Relaxed structures: HfNbO4

Hydrostatic pressure was applied to HfNbO4. The atoms and the lattice relaxed at each pressure.

HfNbO4 (P-4m2), at 5 GPa, relaxed in PBEsol (Quantum ESPRESSO):
{"group": "P-4m2", "cell": {"a": 3.521, "c": 4.986}, "sites": [["Hf", "1a", 0, 0, 0], ["Nb", "1c", 0.5, 0.5, 0.5], ["O", "2g", 0, 0.5, 0.2122], ["O", "2g", 0, 0.5, 0.7042]]}

HfNbO4 (P-4m2), at 10 GPa, relaxed in PBEsol (Quantum ESPRESSO):
{"group": "P-4m2", "cell": {"a": 3.502, "c": 4.938}, "sites": [["Hf", "1a", 0, 0, 0], ["Nb", "1c", 0.5, 0.5, 0.5], ["O", "2g", 0, 0.5, 0.2177], ["O", "2g", 0, 0.5, 0.7098]]}

HfNbO4 (P-4m2), at 15 GPa, relaxed in PBEsol (Quantum ESPRESSO):
{"group": "P-4m2", "cell": {"a": 3.483, "c": 4.893}, "sites": [["Hf", "1a", 0, 0, 0], ["Nb", "1c", 0.5, 0.5, 0.5], ["O", "2g", 0, 0.5, 0.2246], ["O", "2g", 0, 0.5, 0.717]]}

HfNbO4 (P-4m2), at 20 GPa, relaxed in PBEsol (Quantum ESPRESSO):
{"group": "P-4m2", "cell": {"a": 3.465, "c": 4.857}, "sites": [["Hf", "1a", 0, 0, 0], ["Nb", "1c", 0.5, 0.5, 0.5], ["O", "2g", 0, 0.5, 0.2329], ["O", "2g", 0, 0.5, 0.7258]]}
